Relaxed structures: CaIn2O4

In CaIn2O4, every Ca atom was replaced by Hg or Pb. Each began in the structure of CaIn2O4, and the atoms and the lattice relaxed within its symmetry.

CaIn2O4 (Fd-3m), relaxed in HSE06 (VASP):
{"group": "Fd-3m", "origin": 2, "cell": {"a": 9.283}, "sites": [["Ca", "8a", 0.125, 0.125, 0.125], ["In", "16d", 0, 0, 0.5], ["O", "32e", 0.0142, 0.0142, 0.7358]]}

CaIn2O4 (Fd-3m), relaxed in PBEsol (Quantum ESPRESSO):
{"group": "Fd-3m", "origin": 2, "cell": {"a": 9.252}, "sites": [["Ca", "8a", 0.125, 0.125, 0.125], ["In", "16d", 0, 0, 0.5], ["O", "32e", 0.0136, 0.0136, 0.7364]]}

CaIn2O4 (Fd-3m), relaxed in r2SCAN (VASP):
{"group": "Fd-3m", "origin": 2, "cell": {"a": 9.304}, "sites": [["Ca", "8a", 0.125, 0.125, 0.125], ["In", "16d", 0, 0, 0.5], ["O", "32e", 0.0141, 0.0141, 0.7359]]}

CaIn2O4 (Fd-3m), relaxed in LDA (VASP):
{"group": "Fd-3m", "origin": 2, "cell": {"a": 9.183}, "sites": [["Ca", "8a", 0.125, 0.125, 0.125], ["In", "16d", 0, 0, 0.5], ["O", "32e", 0.0133, 0.0133, 0.7367]]}

CaIn2O4 (Fd-3m), relaxed in BEEF-vdW (VASP):
{"group": "Fd-3m", "origin": 2, "cell": {"a": 9.425}, "sites": [["Ca", "8a", 0.125, 0.125, 0.125], ["In", "16d", 0, 0, 0.5], ["O", "32e", 0.0135, 0.0135, 0.7365]]}

HgIn2O4 (Fd-3m), relaxed in HSE06 (VASP):
{"group": "Fd-3m", "origin": 2, "cell": {"a": 9.279}, "sites": [["Hg", "8a", 0.125, 0.125, 0.125], ["In", "16d", 0, 0, 0.5], ["O", "32e", 0.0154, 0.0154, 0.7346]]}

HgIn2O4 (Fd-3m), relaxed in PBEsol (Quantum ESPRESSO):
{"group": "Fd-3m", "origin": 2, "cell": {"a": 9.261}, "sites": [["Hg", "8a", 0.125, 0.125, 0.125], ["In", "16d", 0, 0, 0.5], ["O", "32e", 0.0153, 0.0153, 0.7347]]}

HgIn2O4 (Fd-3m), relaxed in r2SCAN (VASP):
{"group": "Fd-3m", "origin": 2, "cell": {"a": 9.304}, "sites": [["Hg", "8a", 0.125, 0.125, 0.125], ["In", "16d", 0, 0, 0.5], ["O", "32e", 0.0155, 0.0155, 0.7345]]}

HgIn2O4 (Fd-3m), relaxed in LDA (VASP):
{"group": "Fd-3m", "origin": 2, "cell": {"a": 9.196}, "sites": [["Hg", "8a", 0.125, 0.125, 0.125], ["In", "16d", 0, 0, 0.5], ["O", "32e", 0.015, 0.015, 0.735]]}

HgIn2O4 (Fd-3m), relaxed in BEEF-vdW (VASP):
{"group": "Fd-3m", "origin": 2, "cell": {"a": 9.464}, "sites": [["Hg", "8a", 0.125, 0.125, 0.125], ["In", "16d", 0, 0, 0.5], ["O", "32e", 0.016, 0.016, 0.734]]}

PbIn2O4 (Fd-3m), relaxed in PBEsol (Quantum ESPRESSO):
{"group": "Fd-3m", "origin": 2, "cell": {"a": 9.459}, "sites": [["In", "16d", 0, 0, 0.5], ["O", "32e", 0.0184, 0.0184, 0.7316], ["Pb", "8a", 0.125, 0.125, 0.125]]}

PbIn2O4 (Fd-3m), relaxed in r2SCAN (VASP):
{"group": "Fd-3m", "origin": 2, "cell": {"a": 9.503}, "sites": [["In", "16d", 0, 0, 0.5], ["O", "32e", 0.0186, 0.0186, 0.7314], ["Pb", "8a", 0.125, 0.125, 0.125]]}

PbIn2O4 (Fd-3m), relaxed in LDA (VASP):
{"group": "Fd-3m", "origin": 2, "cell": {"a": 9.398}, "sites": [["In", "16d", 0, 0, 0.5], ["O", "32e", 0.0184, 0.0184, 0.7316], ["Pb", "8a", 0.125, 0.125, 0.125]]}

PbIn2O4 (Fd-3m), relaxed in BEEF-vdW (VASP):
{"group": "Fd-3m", "origin": 2, "cell": {"a": 9.65}, "sites": [["In", "16d", 0, 0, 0.5], ["O", "32e", 0.0185, 0.0185, 0.7315], ["Pb", "8a", 0.125, 0.125, 0.125]]}

PbIn2O4 (Fd-3m), held on the lattice of CaIn2O4, relaxed in HSE06 (VASP):
{"group": "Fd-3m", "origin": 2, "cell": {"a": 9.283}, "sites": [["In", "16d", 0, 0, 0.5], ["O", "32e", 0.0179, 0.0179, 0.7321], ["Pb", "8a", 0.125, 0.125, 0.125]]}

PbIn2O4 (Fd-3m), held on the lattice of CaIn2O4, relaxed in PBEsol (Quantum ESPRESSO):
{"group": "Fd-3m", "origin": 2, "cell": {"a": 9.252}, "sites": [["In", "16d", 0, 0, 0.5], ["O", "32e", 0.0177, 0.0177, 0.7323], ["Pb", "8a", 0.125, 0.125, 0.125]]}

PbIn2O4 (Fd-3m), held on the lattice of CaIn2O4, relaxed in r2SCAN (VASP):
{"group": "Fd-3m", "origin": 2, "cell": {"a": 9.304}, "sites": [["In", "16d", 0, 0, 0.5], ["O", "32e", 0.0179, 0.0179, 0.7321], ["Pb", "8a", 0.125, 0.125, 0.125]]}

PbIn2O4 (Fd-3m), held on the lattice of CaIn2O4, relaxed in LDA (VASP):
{"group": "Fd-3m", "origin": 2, "cell": {"a": 9.183}, "sites": [["In", "16d", 0, 0, 0.5], ["O", "32e", 0.0177, 0.0177, 0.7323], ["Pb", "8a", 0.125, 0.125, 0.125]]}

PbIn2O4 (Fd-3m), held on the lattice of CaIn2O4, relaxed in BEEF-vdW (VASP):
{"group": "Fd-3m", "origin": 2, "cell": {"a": 9.425}, "sites": [["In", "16d", 0, 0, 0.5], ["O", "32e", 0.0177, 0.0177, 0.7323], ["Pb", "8a", 0.125, 0.125, 0.125]]}
